Relaxed structures: PbZnPF

Films of PbZnPF with (100) faces were cut to different thicknesses. Each has the bulk's composition, and bare surfaces. Indices refer to the conventional cell of the ordered crystal (P4/nmm). The in-plane lattice was held at the bulk's, and all atoms relaxed.

The (100) surface of PbZnPF (P4/nmm), 4.0 Å film, relaxed in PBEsol (GPAW):
8
Lattice="3.9545 0 0 0 9.0691 0 0 0 14.9786" pbc="T T F"
F 0 8.886 6.495
Pb 1.977 1.372 6.579
Zn 0 4.935 6.751
P 1.977 6.181 6.954
P 0 2.888 8.025
Zn 1.977 4.134 8.228
Pb 0 7.697 8.399
F 1.977 0.184 8.484

The (100) surface of PbZnPF (P4/nmm), 5.9 Å film, relaxed in PBEsol (GPAW):
12
Lattice="3.9545 0 0 0 9.0691 0 0 0 16.9571" pbc="T T F"
P 1.977 5.705 6.295
F 0 0.123 6.659
Pb 1.977 1.603 6.71
Zn 0 4.609 6.662
P 0 2.875 8.479
Zn 1.977 4.823 8.479
Pb 0 7.551 8.479
F 1.977 9.034 8.479
Pb 1.977 1.603 10.247
F 0 0.123 10.298
Zn 0 4.609 10.295
P 1.977 5.705 10.662

The (100) surface of PbZnPF (P4/nmm), 7.9 Å film, relaxed in PBEsol (GPAW):
16
Lattice="3.9545 0 0 0 9.0691 0 0 0 18.9357" pbc="T T F"
F 0 0.294 6.435
P 1.977 6.064 6.474
Pb 1.977 1.761 6.746
Zn 0 4.86 6.675
Pb 0 7.688 8.077
F 1.977 0.207 8.404
P 0 3.107 8.377
Zn 1.977 4.705 8.49
Zn 0 4.364 10.446
F 0 8.862 10.531
P 1.977 5.962 10.559
Pb 1.977 1.381 10.858
Pb 0 7.308 12.19
Zn 1.977 4.209 12.26
P 0 3.005 12.462
F 1.977 8.775 12.501
